Crystal record: LiCrSi2O6 (C2/c)

The starting structure is Crystallography Open Database 9008442.

VASP relaxed the atoms and the lattice in PBE+U, with PBE PAW potentials (Li_sv, O, Si, Cr_pv), a 520 eV cutoff, Gaussian smearing of 0.05 eV, U = 3.7 eV on Cr d and 4×4×5 k-points along the computed cell's own vectors. r2SCAN was run once at that geometry, with no U, from the same starting spins. Its potential for Cr has the 3p shell in the core. The spins are collinear and spin–orbit coupling is left out, so no moment has an orbital part. An atom's moment is the part within a sphere round it, so the atoms' moments needn't add up to the cell's. In a test, such moments on V to Ni lay typically 0.2 to 0.4 μB from measured ordered moments. In a test, a search of spin orders like the one below ended with antiparallel spins for three in four known antiferromagnets, and with parallel ones for seven in eight ferromagnets.

Computing times, on virtual CPUs of a shared Intel Xeon server
Method | k-points | Work | Runs | Total CPU time
PBE+U (VASP) | 4×4×5 | 1 cell of 20 atoms, relaxed | 3 | 24 min
r2SCAN (VASP) | 4×4×5 | 1 cell of 20 atoms, fixed geometry | 1 | 21 min
A total includes any relaxation, mostly from another method's geometry, and further runs for band edges, spin states, other properties or references, whose cells and meshes can differ.

The PBE+U formation energy is against the pure elements, each relaxed by the same method but with no U on Cr. It includes the fitted corrections of Wang et al. (2021) that the Materials Project uses: −0.687 eV for each O and −1.999 eV for each Cr. In a test on known compounds, such values lay typically 0.05 eV per atom from measured enthalpies, and over 0.18 in one case of ten. It doesn't show whether the crystal is stable against other compounds.

The crystal is monoclinic, C2/c (No. 15), with a = 9.703 Å, b = 8.754 Å, c = 5.352 Å, β = 110.5°. These and the sites are of the conventional cell, and the computed one has 20 atoms.

Element | Site | Position | Spin moment in PBE+U (μB) | Spin moment in r2SCAN (μB)
Li | 4e | 0, 0.2530, 1/4 | 0.00 | 0.00
O | 8f | 0.1162, 0.0847, 0.1486 | −0.02 | −0.01
O | 8f | 0.3705, 0.2585, 0.3353 | 0.00 | 0.01
O | 8f | 0.3564, 0.0038, 0.0479 | 0.00 | 0.00
Si | 8f | 0.2993, 0.0906, 0.2649 | 0.00 | 0.01
Cr | 4e | 0, 0.0939, 3/4 | 2.93 | 2.88

Property | Method and value
Net spin moment of the 20-atom cell | PBE+U gives 6.00 μB, r2SCAN gives 6.00 μB
Formation energy | PBE+U gives −2.928 eV/atom
Volume | PBE+U gives 10.65 Å³ per atom

In PBE+U the state given has parallel spins, and a gap at the computed k-points. Its spins started with sizes of 4 μB on Cr. The crystal was first relaxed from a start with parallel spins, and one other pattern of signs was then tried at that geometry. The first state is the one given. The other had antiparallel spins that cancel, and lay within 1 meV per atom of Cr of it, above or below. So small a difference leaves the true order open. The relaxation kept the symmetry of the atoms and their starting spins. Any distortions of under 0.02 Å were then averaged out.